Relaxed structures: CdHgS2

Films of CdHgS2 with (100) faces were cut to different thicknesses. Each has the bulk's composition, and bare surfaces. Indices refer to the conventional cell of the ordered crystal (Pca21). On the hexagonal axes of the simpler crystal in which Hg and Cd aren't told apart, (100) is of the type {10-10}. The in-plane lattice was held at the bulk's, and all atoms relaxed.

CdHgS2 (Pca21), relaxed in r2SCAN (VASP):
{"group": "Pca2_1", "cell": {"a": 7.249, "b": 8.356, "c": 6.821}, "sites": [["Cd", "4a", 0.0839, 0.3754, 0.0013], ["Hg", "4a", 0.0824, 0.8737, 0.9997], ["S", "4a", 0.0824, 0.8735, 0.3777], ["S", "4a", 0.0854, 0.3776, 0.3753]]}

CdHgS2 (Pca21), relaxed in PBEsol (VASP):
{"group": "Pca2_1", "cell": {"a": 7.186, "b": 8.285, "c": 6.763}, "sites": [["Cd", "4a", 0.0835, 0.3754, 0.0009], ["Hg", "4a", 0.0825, 0.8733, 0.0001], ["S", "4a", 0.0825, 0.8739, 0.3779], ["S", "4a", 0.0855, 0.3774, 0.3751]]}

The (100) surface of CdHgS2 (Pca21), 3.6 Å film, relaxed in r2SCAN (VASP):
8
Lattice="8.3561 0 0 0 6.8205 0 0 0 14.2363" pbc="T T F"
S 6.286 0.994 6.217
S 2.093 1.021 6.291
Cd 4.193 6.676 6.926
Hg 0.014 6.628 6.959
Hg 6.253 3.217 7.278
Cd 2.074 3.266 7.31
S 4.174 4.431 7.945
S 8.337 4.405 8.019

The (100) surface of CdHgS2 (Pca21), 3.6 Å film, relaxed in PBEsol (VASP):
8
Lattice="8.2845 0 0 0 6.7631 0 0 0 14.2363" pbc="T T F"
S 6.225 0.99 6.22
S 2.076 1.011 6.271
Hg 0.01 6.577 6.947
Cd 4.151 6.612 6.931
Cd 2.062 3.231 7.305
Hg 6.203 3.195 7.289
S 4.137 4.393 7.966
S 8.273 4.372 8.016

The (100) surface of CdHgS2 (Pca21), 7.2 Å film, relaxed in r2SCAN (VASP):
16
Lattice="8.3561 0 0 0 6.8205 0 0 0 17.8263" pbc="T T F"
S 6.085 0.89 6.182
S 2.145 0.949 6.278
Hg 8.303 0.057 6.916
Hg 6.539 3.049 7.154
Cd 2.026 3.204 7.247
Cd 4.132 0.058 7.608
S 4.212 4.312 7.782
S 8.34 4.478 7.939
S 8.34 1.067 9.887
S 4.212 0.902 10.044
Cd 4.132 3.468 10.218
Cd 2.026 6.614 10.579
Hg 6.539 6.459 10.672
Hg 8.303 3.467 10.91
S 2.145 4.359 11.548
S 6.085 4.3 11.645

The (100) surface of CdHgS2 (Pca21), 7.2 Å film, relaxed in PBEsol (VASP):
16
Lattice="8.2845 0 0 0 6.7631 0 0 0 17.8263" pbc="T T F"
S 6.077 0.875 6.216
S 2.129 0.925 6.282
Hg 8.252 0.062 7.076
Hg 6.393 3.057 7.19
Cd 2.014 3.152 7.257
Cd 4.112 0.087 7.594
S 4.168 4.294 7.802
S 8.276 4.401 7.975
S 8.276 1.019 9.851
S 4.168 0.913 10.024
Cd 4.112 3.469 10.233
Hg 6.393 6.438 10.637
Cd 2.014 6.534 10.569
Hg 8.252 3.444 10.75
S 2.129 4.306 11.544
S 6.077 4.256 11.61

The (100) surface of CdHgS2 (Pca21), 10.8 Å film, relaxed in r2SCAN (VASP):
24
Lattice="8.3561 0 0 0 6.8205 0 0 0 21.4163" pbc="T T F"
S 6.064 0.823 6.213
S 2.149 0.907 6.247
Hg 8.308 0.081 6.958
Hg 6.518 3.009 7.113
Cd 2.047 3.155 7.234
Cd 4.082 0.019 7.638
S 4.22 4.286 7.769
S 8.341 4.426 7.88
S 0.071 0.962 9.842
S 4.162 0.944 10.037
Cd 4.228 3.514 10.212
Hg 8.232 3.369 10.552
Hg 6.391 6.779 10.864
Cd 2.039 0.104 11.205
S 2.105 4.355 11.379
S 6.196 4.372 11.574
S 6.282 1.015 13.536
S 2.047 0.875 13.648
Cd 2.185 3.429 13.778
Cd 4.22 6.566 14.183
Hg 8.105 6.419 14.304
Hg 6.316 3.491 14.458
S 0.203 4.233 15.204
S 4.118 4.318 15.169

The (100) surface of CdHgS2 (Pca21), 10.8 Å film, relaxed in PBEsol (VASP):
24
Lattice="8.2845 0 0 0 6.7631 0 0 0 21.4163" pbc="T T F"
S 6.104 0.794 6.266
S 2.143 0.853 6.288
Hg 6.323 3.028 7.141
Cd 2.069 3.1 7.202
Hg 8.278 0.135 7.268
Cd 4.113 0.069 7.639
S 0.009 4.336 7.843
S 4.179 4.278 7.813
S 0.014 0.894 9.906
S 4.123 0.928 10.041
Cd 4.187 3.471 10.236
Hg 8.236 3.394 10.343
Hg 6.261 0.012 11.073
Cd 2.026 0.089 11.18
S 2.091 4.31 11.375
S 6.199 4.275 11.51
S 2.034 0.897 13.604
S 6.204 0.954 13.574
Cd 2.1 3.451 13.778
Hg 6.219 3.516 14.149
Cd 4.145 6.482 14.215
Hg 8.175 6.41 14.275
S 4.071 4.235 15.128
S 0.109 4.176 15.15
